Relaxed structures: ZrO2

Films of ZrO2 with (001) faces were cut to different thicknesses. Each has the bulk's composition, and bare surfaces. The in-plane lattice was held at the bulk's, and all atoms relaxed.

The (001) surface of ZrO2 (P42/mnm), 9.7 Å film, relaxed in PBEsol (Quantum ESPRESSO):
18
Lattice="4.8521 0 0 0 4.8521 0 0 0 21.083" pbc="T T F"
O 1.396 1.396 6.452
O 3.456 3.456 6.452
Zr 0 0 6.81
Zr 2.426 2.426 7.81
O 3.89 0.962 8.186
O 0.962 3.89 8.186
O 1.465 1.465 9.653
O 3.387 3.387 9.653
Zr 0 0 9.96
Zr 2.426 2.426 11.123
O 3.891 0.961 11.43
O 0.961 3.891 11.43
O 1.464 1.464 12.897
O 3.388 3.388 12.897
Zr 0 0 13.273
Zr 2.426 2.426 14.273
O 3.822 1.03 14.631
O 1.03 3.822 14.631
